Relaxed structures: CuGaSe2

Films of CuGaSe2 with (110) faces were cut to different thicknesses. Each has the bulk's composition, and bare surfaces. The in-plane lattice was held at the bulk's, and all atoms relaxed.

The (110) surface of CuGaSe2 (I-42d), 10.0 Å film, relaxed in PBE (GPAW):
20
Lattice="6.9308 0.0009 0 -2.264 6.5506 0 0 0 21.0713" pbc="T T F"
Se 3.513 2.47 6.139
Se -1.125 5.73 6.532
Ga 3.215 0.343 7.104
Cu 5.451 3.401 7.069
Cu 2.557 3.045 8.274
Se 0.142 2.421 8.517
Se 2.384 5.574 8.565
Ga 4.68 6.498 8.565
Se 3.534 2.416 10.454
Ga -1.046 3.214 10.536
Cu 1.254 6.514 10.536
Se -1.059 5.696 10.617
Ga 2.388 3.281 12.506
Se 2.511 5.753 12.506
Se 0.091 2.35 12.555
Cu -1.973 6.415 12.798
Ga 3.06 0.125 13.967
Cu 5.567 3.564 14.002
Se 3.481 2.467 14.54
Se -1.117 5.699 14.933
